Relaxed structures: Cd2GeAs4

In Cd2GeAs4, one Cd atom in 8 was replaced by Mn, Sb or Pb. All runs used one cell of 28 atoms, in which the atoms and the lattice relaxed.

Mn substituting for Cd in Cd2GeAs4 (Pnma), 1 in 8, spin-polarized, relaxed in r2SCAN:
28
Lattice="7.2587 0.0202 0.0008 0.0209 7.4721 -0.0079 0.0014 -0.0135 12.6543" pbc="T T T"
As 6.602 5.662 0.522
As 4.432 1.843 1.024
Ge 4.224 5.632 1.049
Mn 0.636 0.153 1.559
Cd 0.714 3.59 1.672
As 3.185 0.09 2.2
As 3.338 3.669 2.224
As 6.977 0.093 4.009
As 6.947 3.671 4.125
Cd 4.346 0.153 4.626
Cd 4.325 3.585 4.703
As 0.819 1.842 5.308
Ge 0.608 5.616 5.27
As 2.967 5.627 5.835
As 4.326 1.845 6.789
Ge 6.681 1.878 7.349
As 6.47 5.64 7.313
Cd 2.954 3.88 7.944
Cd 2.971 7.309 7.964
As 0.329 3.815 8.531
As 0.349 7.395 8.551
As 3.966 3.804 10.436
As 3.975 7.386 10.444
Cd 6.592 3.892 11.045
Cd 6.601 7.325 11.031
Ge 3.056 1.865 11.638
As 2.845 5.596 11.662
As 0.698 1.847 12.239

Mn substituting for Cd in Cd2GeAs4 (Pnma), 1 in 8, spin-polarized, relaxed in PBEsol:
28
Lattice="7.1126 0.0484 -0.0007 0.0496 7.4257 -0.0066 -0.0012 -0.0113 12.5415" pbc="T T T"
As 6.534 5.654 0.623
As 4.421 1.805 1.014
Ge 4.128 5.614 1.077
Mn 0.548 0.248 1.492
Cd 0.69 3.448 1.684
As 3.03 0.144 2.17
As 3.285 3.612 2.214
As 6.834 0.171 3.902
As 6.803 3.651 4.104
Cd 4.235 0.246 4.55
Cd 4.212 3.51 4.678
Ge 0.597 5.607 5.187
As 0.875 1.816 5.271
As 2.967 5.63 5.722
As 4.211 1.827 6.777
As 6.294 5.668 7.225
Ge 6.575 1.899 7.304
Cd 2.932 3.926 7.851
Cd 2.977 7.19 7.905
As 0.343 3.842 8.449
As 0.388 7.323 8.501
As 3.915 3.836 10.331
As 3.956 7.311 10.357
Cd 6.502 3.987 10.956
Cd 6.55 7.216 10.972
Ge 3.043 1.869 11.513
As 2.741 5.581 11.579
As 0.667 1.849 12.073

Mn substituting for Cd in Cd2GeAs4 (Pnma), 1 in 8, spin-polarized, relaxed in r2SCAN+rVV10:
28
Lattice="7.1864 0.024 0.0012 0.0246 7.4333 -0.0096 0.0021 -0.0163 12.6042" pbc="T T T"
As 6.544 5.637 0.552
As 4.417 1.829 1.013
Ge 4.168 5.604 1.058
Mn 0.605 0.19 1.547
Cd 0.695 3.541 1.663
As 3.137 0.107 2.192
As 3.303 3.635 2.217
As 6.9 0.11 3.988
As 6.872 3.641 4.108
Cd 4.286 0.184 4.607
Cd 4.266 3.534 4.688
Ge 0.59 5.588 5.234
As 0.838 1.83 5.292
As 2.944 5.6 5.781
As 4.281 1.833 6.791
Ge 6.632 1.872 7.334
As 6.383 5.618 7.278
Cd 2.943 3.888 7.908
Cd 2.965 7.236 7.93
As 0.335 3.811 8.498
As 0.359 7.343 8.52
As 3.938 3.796 10.391
As 3.951 7.328 10.4
Cd 6.546 3.907 11.003
Cd 6.561 7.256 10.992
Ge 3.045 1.852 11.577
As 2.793 5.564 11.621
As 0.691 1.839 12.16

Sb substituting for Cd in Cd2GeAs4 (Pnma), 1 in 8, relaxed in r2SCAN:
28
Lattice="7.2184 -0.0174 -0.0457 -0.0189 7.4756 -0.1392 -0.0788 -0.2353 13.019" pbc="T T T"
As 6.546 5.734 0.406
Ge 4.087 5.645 0.898
As 4.346 1.919 0.986
Cd 0.643 3.68 1.617
Sb 0.445 0.466 1.825
As 3.173 0.15 2.233
As 3.25 3.719 2.208
As 6.858 3.349 4.112
As 6.782 7.148 4.149
Cd 4.254 3.409 4.746
Cd 4.123 0.01 4.8
As 0.737 1.562 5.425
Ge 0.518 5.279 5.43
As 2.893 5.412 5.917
As 4.237 1.683 6.949
As 6.363 5.338 7.416
Ge 6.61 1.627 7.472
Cd 2.971 3.752 8.135
Cd 2.906 7.143 8.07
As 0.269 7.191 8.626
As 0.335 3.61 8.673
As 3.896 7.197 10.588
As 3.944 3.659 10.655
Cd 6.584 3.812 11.103
Cd 6.544 7.154 11.112
As 2.702 5.427 11.796
Ge 3.012 1.707 11.854
As 0.642 1.815 12.335

Sb substituting for Cd in Cd2GeAs4 (Pnma), 1 in 8, relaxed in PBEsol:
28
Lattice="7.0815 -0.0268 -0.0408 -0.0285 7.4351 -0.1568 -0.0689 -0.2662 12.935" pbc="T T T"
As 6.446 5.723 0.4
Ge 3.994 5.61 0.899
As 4.317 1.873 0.98
Cd 0.654 3.708 1.591
Sb 0.35 0.562 1.814
As 3.062 0.159 2.226
As 3.215 3.664 2.217
As 6.721 3.237 4.049
As 6.61 7.077 4.099
Cd 4.157 3.286 4.736
Cd 4.002 0.055 4.759
As 0.78 1.5 5.382
Ge 0.484 5.201 5.36
As 2.871 5.361 5.816
As 4.119 1.641 6.955
As 6.175 5.26 7.346
Ge 6.507 1.586 7.429
Cd 2.872 7.003 8.006
Cd 2.97 3.783 8.076
As 0.265 7.099 8.548
As 0.36 3.596 8.604
As 3.819 7.085 10.506
As 3.896 3.629 10.585
Cd 6.51 3.851 11.018
Cd 6.438 7.061 11.019
As 2.589 5.347 11.731
Ge 2.973 1.66 11.772
As 0.594 1.809 12.243

Sb substituting for Cd in Cd2GeAs4 (Pnma), 1 in 8, relaxed in r2SCAN+rVV10:
28
Lattice="7.1427 -0.0259 -0.0386 -0.0277 7.4362 -0.1475 -0.0653 -0.2492 12.9726" pbc="T T T"
As 6.472 5.712 0.414
Ge 4.024 5.615 0.897
As 4.325 1.909 0.975
Cd 0.627 3.675 1.606
Sb 0.414 0.498 1.823
As 3.129 0.16 2.226
As 3.215 3.69 2.207
As 6.778 3.291 4.093
As 6.695 7.085 4.129
Cd 4.191 3.337 4.734
Cd 4.063 0.026 4.777
As 0.755 1.533 5.401
Ge 0.493 5.229 5.401
As 2.865 5.37 5.862
As 4.193 1.654 6.953
As 6.27 5.281 7.398
Ge 6.562 1.597 7.458
Cd 2.893 7.057 8.036
Cd 2.975 3.753 8.102
As 0.352 3.587 8.642
As 0.272 7.131 8.59
As 3.859 7.128 10.543
As 3.922 3.63 10.615
Cd 6.548 3.809 11.071
Cd 6.489 7.083 11.07
Ge 2.998 1.68 11.804
As 2.652 5.374 11.753
As 0.638 1.797 12.284

Pb substituting for Cd in Cd2GeAs4 (Pnma), 1 in 8, relaxed in r2SCAN:
28
Lattice="7.2182 -0.0173 -0.0488 -0.0192 7.4788 -0.1907 -0.0822 -0.3241 13.0567" pbc="T T T"
As 6.541 5.676 0.254
Ge 4.166 5.67 0.836
As 4.369 1.92 0.954
Cd 0.718 3.788 1.59
Pb 0.341 0.529 1.817
As 3.23 0.132 2.215
As 3.333 3.767 2.169
As 6.901 3.269 4.103
As 6.748 7.058 4.193
Cd 4.297 3.383 4.742
Cd 4.127 -0.081 4.796
Ge 0.512 5.217 5.439
As 0.723 1.471 5.48
As 2.882 5.354 5.919
As 4.218 1.627 6.935
As 6.348 5.272 7.406
Ge 6.582 1.584 7.499
Cd 2.885 7.106 8.041
Cd 2.927 3.659 8.119
As 0.242 7.148 8.601
As 0.306 3.564 8.697
As 3.907 3.549 10.637
As 3.884 7.108 10.565
Cd 6.526 3.725 11.093
Cd 6.536 7.145 11.11
As 2.731 5.336 11.815
Ge 2.993 1.619 11.874
As 0.644 1.806 12.348

Pb substituting for Cd in Cd2GeAs4 (Pnma), 1 in 8, relaxed in PBEsol:
28
Lattice="7.0997 -0.0097 -0.0401 -0.0114 7.4388 -0.2069 -0.0661 -0.353 12.9637" pbc="T T T"
As 6.469 5.666 0.268
Ge 4.087 5.653 0.837
As 4.347 1.915 0.936
Cd 0.722 3.768 1.579
Pb 0.288 0.589 1.804
As 3.146 0.177 2.206
As 3.301 3.74 2.182
As 6.8 3.183 4.056
As 6.634 7.009 4.131
Cd 4.034 -0.025 4.747
Cd 4.227 3.279 4.726
As 0.78 1.409 5.439
Ge 0.507 5.147 5.37
As 2.888 5.32 5.822
As 4.121 1.593 6.928
As 6.196 5.221 7.333
Ge 6.5 1.553 7.458
Cd 2.874 6.984 7.982
Cd 2.933 3.7 8.05
As 0.256 7.054 8.532
As 0.336 3.548 8.618
As 3.846 7.009 10.482
As 3.864 3.54 10.551
Cd 6.456 3.765 10.999
Cd 6.475 7.047 11.033
As 2.637 5.282 11.743
Ge 2.966 1.589 11.774
As 0.609 1.793 12.243

Pb substituting for Cd in Cd2GeAs4 (Pnma), 1 in 8, relaxed in r2SCAN+rVV10:
28
Lattice="7.1433 -0.0241 -0.0397 -0.0265 7.4374 -0.2097 -0.065 -0.3565 13.0045" pbc="T T T"
As 6.47 5.664 0.256
Ge 4.102 5.654 0.828
As 4.34 1.925 0.942
Cd 0.703 3.797 1.584
Pb 0.305 0.574 1.817
As 3.179 0.16 2.208
As 3.3 3.756 2.167
As 6.83 3.191 4.079
As 6.679 6.964 4.149
Cd 4.241 3.3 4.725
Cd 4.079 -0.084 4.764
As 0.749 1.416 5.447
Ge 0.495 5.143 5.405
As 2.861 5.298 5.86
As 4.18 1.579 6.927
As 6.259 5.197 7.38
Ge 6.538 1.534 7.478
Cd 2.874 7.009 7.996
Cd 2.933 3.642 8.073
As 0.247 7.069 8.553
As 0.327 3.522 8.656
As 3.851 7.024 10.508
As 3.883 3.505 10.585
Cd 6.487 3.703 11.051
Cd 6.487 7.061 11.057
Ge 2.979 1.58 11.816
As 2.681 5.272 11.76
As 0.642 1.776 12.295
